Monoclinic BeZn2TeSe2 from first principles

This crystal was modelled from BeZn2Te3 (P3m1; itself made from ZnTe by substitution) by replacing 66.7% of the Te by Se in an ordered pattern.

Our DFT code relaxed the cell in HSE06, with our DFT code's soft PAW datasets, plane waves to 420 eV, Gaussian smearing of 0.02 eV, and energies, forces and stresses corrected to twice the k-points along each axis by r2SCAN's change. A copy was also relaxed with r2SCAN (our DFT code) and the hybrid PBE0+SOC (our DFT code).

Computing times, on virtual CPUs of a shared AMD EPYC server
Method | k-points | One run
HSE06 (our DFT code) | 4×4×4 | 1.8 min on 4 CPUs
r2SCAN (our DFT code) | 6×6×6 | 3.8 min on 2 CPUs
mBEEF (VASP) | 6×6×6 | not given
GLLB-SC (GPAW) | 6×6×6 | not given
PBE0+SOC (our DFT code) | 4×4×4 | 9.5 min on 16 CPUs
One run is the wall time to compute the 12-atom cell from scratch, at fixed geometry with those k-points, plus any analysis of its bands, orbitals and charges, which differs between methods. Semilocal runs correct the energies, forces and stresses of HSE06 (our DFT code) and PBE0+SOC (our DFT code) for a coarse k-mesh, and a single run's time leaves them out.

PBE0 is a global hybrid on PBE. PBE0 typically makes a semiconductor's gap 0.5 eV too wide. The HSE06 k-mesh is coarse, which can put its gap about 0.05 eV off.

The crystal is monoclinic (Cm). Its primitive cell in POSCAR format:
BeZn2TeSe2
1.0
-2.0075 3.4771 0
-6.0151 -3.4728 0.0025
4.0082 -0.0039 9.8531
Be Zn Se Te
2 4 4 2
Direct
0.2536 0.2399 0.5073
0.7468 0.7604 0.4936
0.9168 0.2657 0.8337
0.417 0.7329 0.8339
0.0887 0.7588 0.1774
0.5797 0.2447 0.1594
0.3676 0.3629 0.7352
0.2148 0.8846 0.4296
0.5417 0.8694 0.0835
0.041 0.3812 0.082
0.8687 0.8716 0.7375
0.7135 0.3777 0.4269

At 0 K, PBEsol in our DFT code finds no imaginary vibration at the zone centre. Its HSE06 energy of mixing from BeZn2Te3 and BeZn2Se3 in the P3m1 structure is +17 meV/atom.

Band gap (eV): HSE06 gives 2.33, r2SCAN gives 1.90, PBE0+SOC gives 2.80
Formation energy (eV/atom): HSE06 gives −0.732, r2SCAN gives −0.710
Volume per atom (Å³): HSE06 gives 22.90, r2SCAN gives 22.72, PBE0+SOC gives 22.86
Bulk modulus (GPa): HSE06 gives 61, r2SCAN gives 63

In HSE06 the gap is direct in this ordered cell. The machine-learned potential PET-OMAD-S+D3(BJ) disagrees on the formation energy, giving −0.495 eV/atom.